Trigonal MgCd3Zn4O8 from first principles

This crystal was derived from MgZnO2 (Pc; itself made from ZnO by substitution) by relaxing it anew from a structure of space group R-3m, then replacing 75% of the Mg by Cd in an ordered pattern.

PBEsol: plane-wave DFT (VASP), gave the structure
mBJ: DFT with a model potential (VASP), at the PBEsol geometry
SevenNet-l3i5: machine-learned potential, relaxed for itself

Computing times, on virtual CPUs of a shared server
Method | k-points | Work | Runs | Total CPU time
PBEsol (VASP) | 5×5×5 | 5 cells of 16 atoms, relaxed | 50 | 2.4 h
mBJ (VASP) | 5×5×5 | 5 cells of 16 atoms, fixed geometry | 8 | 91 min
SevenNet-l3i5 | n/a | 5 cells of 16 atoms, relaxed, some with phonons and elastic constants | 69 | 1.4 min
This crystal was computed as one of a series. A total includes any relaxation, mostly from another method's geometry, and further runs for band edges, spin states, other properties or references, whose cells and meshes can differ.

data_MgCd3Zn4O8
_symmetry_space_group_name_H-M 'R-3m'
_symmetry_Int_Tables_number 166
_cell_length_a 6.277
_cell_length_b 6.277
_cell_length_c 15.434
_cell_angle_alpha 90
_cell_angle_beta 90
_cell_angle_gamma 120
loop_
_atom_site_label
_atom_site_fract_x
_atom_site_fract_y
_atom_site_fract_z
O1 0.1599 0.3197 0.0886
O2 0 0 0.239
Cd1 0 0.5 0
Mg1 0 0 0
Zn1 0 0.5 0.5
Zn2 0 0 0.5

Mg has 6 O at 2.21 Å; Zn has 6 O at 2.13 to 2.24 Å; Cd has 6 O at 2.30 to 2.32 Å.

Property | Method and value
Band gap (eV) | PBEsol gives 0.20, mBJ gives 2.10
Formation energy (eV/atom) | PBEsol gives −1.393, SevenNet-l3i5 gives −1.314
Volume per atom (Å³) | PBEsol gives 10.97, SevenNet-l3i5 gives 11.46
Harmonic-mean electron mass (m_e) | mBJ gives 0.285

The PBEsol gap is so narrow that the bands may be crossed or inverted.

At 0 K, SevenNet-l3i5 finds it unstable against strain. Its PBEsol energy of mixing from MgZnO2 and CdZnO2 in the R-3m structure is +30 meV/atom.